Relaxed structures: TiMoN2

Biaxial strain was applied to TiMoN2 in the (100) plane. Positive strain is tensile. Indices refer to the conventional cell of the ordered crystal (Cc). On the hexagonal axes of the simpler crystal in which Ti and Mo aren't told apart, (100) is of the type {11-20}. The atoms and the rest of the lattice relaxed, so that the only stress is the imposed one.

TiMoN2 (Cc), -1.5% biaxial strain in the (100) plane, relaxed in r2SCAN (VASP):
{"group": "Cc", "cell": {"a": 5.841, "b": 9.873, "c": 5.429, "beta": 90.25}, "sites": [["Mo", "4a", 0.0044, 0.486, 0.4915], ["Mo", "4a", 0.2323, 0.2613, 0.4888], ["N", "4a", 0.0007, 0.1661, 0.7458], ["N", "4a", 0.2485, 0.0827, 0.2465], ["N", "4a", 0.2575, 0.4192, 0.7525], ["N", "4a", 0.4934, 0.1688, 0.72], ["Ti", "4a", 0.003, 0.0013, 0.9931], ["Ti", "4a", 0.26, 0.2455, 0.9888]]}

TiMoN2 (Cc), -1.5% biaxial strain in the (100) plane, relaxed in PBEsol (VASP):
{"group": "Cc", "cell": {"a": 5.736, "b": 9.712, "c": 5.452, "beta": 90.17}, "sites": [["Mo", "4a", 0.003, 0.493, 0.491], ["Mo", "4a", 0.2404, 0.2559, 0.4901], ["N", "4a", 0.2498, 0.0827, 0.2419], ["N", "4a", 0.2547, 0.4187, 0.7478], ["N", "4a", 0.4954, 0.1685, 0.7306], ["N", "4a", 0.4999, 0.333, 0.2432], ["Ti", "4a", 0.0025, 0.0003, 0.9923], ["Ti", "4a", 0.2542, 0.2484, 0.9902]]}

TiMoN2 (Cc), -0.75% biaxial strain in the (100) plane, relaxed in r2SCAN (VASP):
{"group": "Cc", "cell": {"a": 5.789, "b": 9.949, "c": 5.471, "beta": 90.28}, "sites": [["Mo", "4a", 0.0045, 0.4868, 0.4909], ["Mo", "4a", 0.2323, 0.2605, 0.4895], ["N", "4a", 0.0003, 0.1653, 0.7453], ["N", "4a", 0.2488, 0.0837, 0.246], ["N", "4a", 0.2571, 0.4182, 0.7519], ["N", "4a", 0.4936, 0.1676, 0.7213], ["Ti", "4a", 0.0036, 0.0007, 0.9928], ["Ti", "4a", 0.2599, 0.2459, 0.9893]]}

TiMoN2 (Cc), -0.75% biaxial strain in the (100) plane, relaxed in PBEsol (VASP):
{"group": "Cc", "cell": {"a": 5.69, "b": 9.786, "c": 5.493, "beta": 90.17}, "sites": [["Mo", "4a", 0.0027, 0.4941, 0.4908], ["Mo", "4a", 0.242, 0.2551, 0.4903], ["N", "4a", 0.2498, 0.0835, 0.2415], ["N", "4a", 0.2541, 0.4176, 0.7473], ["N", "4a", 0.496, 0.1674, 0.7324], ["N", "4a", 0.4998, 0.3338, 0.2422], ["Ti", "4a", 0.0021, 0.0004, 0.992], ["Ti", "4a", 0.2535, 0.2487, 0.9904]]}

TiMoN2 (Cc), +0.75% biaxial strain in the (100) plane, relaxed in r2SCAN (VASP):
{"group": "Cc", "cell": {"a": 5.704, "b": 10.099, "c": 5.553, "beta": 90.29}, "sites": [["Mo", "4a", 0.2667, 0.2399, 0.0097], ["Mo", "4a", 0.4951, 0.0123, 0.0098], ["N", "4a", 0.0001, 0.1643, 0.2563], ["N", "4a", 0.006, 0.3342, 0.7766], ["N", "4a", 0.2438, 0.0834, 0.7486], ["N", "4a", 0.2508, 0.4148, 0.2544], ["Ti", "4a", 0.2411, 0.2535, 0.5098], ["Ti", "4a", 0.4963, 0.4993, 0.5078]]}

TiMoN2 (Cc), +0.75% biaxial strain in the (100) plane, relaxed in PBEsol (VASP):
{"group": "Cc", "cell": {"a": 5.618, "b": 9.934, "c": 5.576, "beta": 90.16}, "sites": [["Mo", "4a", 0.2555, 0.2462, 0.0093], ["Mo", "4a", 0.4979, 0.0043, 0.0092], ["N", "4a", 0.0003, 0.165, 0.2588], ["N", "4a", 0.0029, 0.3343, 0.7648], ["N", "4a", 0.2469, 0.084, 0.7538], ["N", "4a", 0.2501, 0.4152, 0.2592], ["Ti", "4a", 0.2478, 0.2509, 0.5093], ["Ti", "4a", 0.4985, 0.4998, 0.5086]]}

TiMoN2 (Cc), +1.5% biaxial strain in the (100) plane, relaxed in r2SCAN (VASP):
{"group": "Cc", "cell": {"a": 5.672, "b": 10.174, "c": 5.595, "beta": 90.28}, "sites": [["Mo", "4a", 0.2659, 0.2398, 0.0093], ["Mo", "4a", 0.4949, 0.0121, 0.0099], ["N", "4a", 0.0002, 0.164, 0.2572], ["N", "4a", 0.0059, 0.3348, 0.7756], ["N", "4a", 0.2442, 0.084, 0.7488], ["N", "4a", 0.2505, 0.4143, 0.2545], ["Ti", "4a", 0.2421, 0.2533, 0.5094], ["Ti", "4a", 0.4965, 0.4992, 0.5082]]}

TiMoN2 (Cc), +1.5% biaxial strain in the (100) plane, relaxed in PBEsol (VASP):
{"group": "Cc", "cell": {"a": 5.589, "b": 10.008, "c": 5.618, "beta": 90.14}, "sites": [["Mo", "4a", 0.0016, 0.4968, 0.4907], ["Mo", "4a", 0.246, 0.2529, 0.4909], ["N", "4a", 0.2497, 0.0852, 0.2403], ["N", "4a", 0.2524, 0.4153, 0.7454], ["N", "4a", 0.4979, 0.1651, 0.7367], ["N", "4a", 0.4997, 0.3353, 0.2409], ["Ti", "4a", 0.0012, 0.0001, 0.9912], ["Ti", "4a", 0.2515, 0.2493, 0.9908]]}

TiMoN2 (Cc), +1.5% biaxial strain in the (100) plane, other dimensions held, relaxed in r2SCAN (VASP):
{"group": "Cc", "cell": {"a": 5.741, "b": 10.174, "c": 5.595, "beta": 90.28}, "sites": [["Mo", "4a", 0.2676, 0.2394, 0.0093], ["Mo", "4a", 0.4948, 0.013, 0.0098], ["N", "4a", 0, 0.1644, 0.2562], ["N", "4a", 0.006, 0.3342, 0.7761], ["N", "4a", 0.2441, 0.0833, 0.7489], ["N", "4a", 0.2507, 0.4149, 0.2545], ["Ti", "4a", 0.2404, 0.2538, 0.5095], ["Ti", "4a", 0.4963, 0.4993, 0.5087]]}

TiMoN2 (Cc), +1.5% biaxial strain in the (100) plane, other dimensions held, relaxed in PBEsol (VASP):
{"group": "Cc", "cell": {"a": 5.65, "b": 10.008, "c": 5.618, "beta": 90.17}, "sites": [["Mo", "4a", 0.2569, 0.2451, 0.0091], ["Mo", "4a", 0.4974, 0.0055, 0.0093], ["N", "4a", 0.0003, 0.1652, 0.2589], ["N", "4a", 0.0034, 0.3344, 0.7658], ["N", "4a", 0.247, 0.0839, 0.7535], ["N", "4a", 0.2496, 0.4151, 0.2584], ["Ti", "4a", 0.2473, 0.2512, 0.5092], ["Ti", "4a", 0.4982, 0.4996, 0.5088]]}
